Pb2SnTiO6 (R3m)

This crystal was modelled from Pb2ZrTiO6 (Pmm2; itself made from PbTiO3 by substitution) by replacing Zr by Sn, then relaxing it anew from a structure of space group R3m.

We optimised the atoms and lattice with plane-wave PBEsol in our DFT code, keeping the symmetry. We then ran the hybrid HSE06 (VASP) on the result. For comparison we relaxed it with the machine-learned potential SevenNet-l3i5.

Computing times, on virtual CPUs of a shared Intel Xeon (Granite Rapids) server
Method | k-points | One run
PBEsol (our DFT code) | 5×5×5 | 45 s on 1 CPU
r2SCAN (our DFT code) | 5×5×5 | 24 s on 1 CPU
HSE06 (VASP) | 3×3×3 | not given
SevenNet-l3i5 | n/a | under 1 s on 1 CPU
One run is the wall time to compute the 10-atom cell from scratch, at fixed geometry with those k-points, plus any analysis of its bands, orbitals and charges, which differs between methods.

The HSE06 k-mesh misses a band edge, which was reached by a step of 0.23 eV along the PBEsol bands. Spin-orbit coupling is left out of the properties listed below, though the crystal holds Pb.

data_Pb2SnTiO6
_symmetry_space_group_name_H-M 'R3m'
_symmetry_Int_Tables_number 160
_cell_length_a 5.666
_cell_length_b 5.666
_cell_length_c 13.986
_cell_angle_alpha 90
_cell_angle_beta 90
_cell_angle_gamma 120
loop_
_atom_site_label
_atom_site_fract_x
_atom_site_fract_y
_atom_site_fract_z
O1 0.1663 0.3326 0.0859
O2 0.0196 0.5098 0.2497
Ti1 0 0 0.4884
Sn1 0 0 0.9906
Pb1 0 0 0.2258
Pb2 0 0 0.7205

At 0 K, PBEsol finds it unstable, with imaginary vibration at the zone centre (down to 98i cm⁻¹). In PBEsol another structure, of space group P4mm, lies 8 meV/atom lower.

Property | Method and value
Band gap (eV) | PBEsol gives 2.58, HSE06 gives 4.08
Formation energy (eV/atom) | PBEsol gives −1.911, SevenNet-l3i5 gives −1.831
Volume per atom (Å³) | PBEsol gives 12.96, SevenNet-l3i5 gives 13.53
Harmonic-mean electron mass (m_e) | PBEsol gives 0.844
Harmonic-mean hole mass (m_e) | PBEsol gives 0.74

In PBEsol the gap is indirect; the valence edge is mainly O p and Pb s; the conduction edge is mainly Ti d.

A sample of this composition has been made, with a cell that fits P4mm (Jaffe et al., 1955).